Computed properties of CuGaSbCl (R3m)

CuGaSbCl was built from AgGaPCl (R3m; itself made from CdS by substitution) by replacing P by Sb, then replacing Ag by Cu.

The geometry is from PBE (VASP, 520 eV cutoff) under symmetry constraints. Single-point runs followed with r2SCAN (GPAW). Values from the machine-learned potential PET-OMAD-S follow a separate relaxation.

Computing times, on virtual CPUs of a shared server
Method | k-points | One run
PBE (VASP) | 9×9×9 | not given
r2SCAN (GPAW) | 9×9×9 | 11 min on 2 CPUs
PET-OMAD-S | n/a | under 1 s on 1 CPU
One run is the wall time to compute the 4-atom cell from scratch, at fixed geometry with those k-points, plus any analysis of its bands, orbitals and charges, which differs between methods.

A machine-learned potential finds that this structure, once disturbed, distorts and gains at least 54 meV per atom.

The crystal is trigonal (R3m). Its primitive cell in JSON:
{"lattice_angstrom": [[4.2783, 0.0, 0.0], [-2.1391, 3.7051, 0.0], [0.0, -2.4701, 6.7105]], "species": ["Sb", "Cl", "Ga", "Cu"], "fractional": [[0.3752, 0.7504, 0.1256], [0.8766, 0.7532, 0.6298], [0.9995, 0.999, 0.9986], [0.4987, 0.9973, 0.496]]}

Ga has 1 Cl at 2.47 and 3 Sb at 2.61 Å; Cu has 3 Cl at 2.63 and 1 Sb at 2.49 Å.

At 0 K, PBE finds it unstable, with imaginary vibration at the zone centre (down to 75i cm⁻¹).

Property | Method and value
Band gap (eV) | PBE gives 0.37, r2SCAN gives 0.80
Formation energy (eV/atom) | PBE gives −0.206, PET-OMAD-S gives −0.164
Volume per atom (Å³) | PBE gives 26.59, PET-OMAD-S gives 24.54
Harmonic-mean electron mass (m_e) | PBE gives 0.076
Harmonic-mean hole mass (m_e) | PBE gives 0.11
Highest TO phonon at Γ (cm⁻¹) | PBE gives 236, PET-OMAD-S gives 244

In PBE the gap is direct; the valence edge is mainly Sb p and Cu d; the conduction edge is mainly Cu s and Sb s.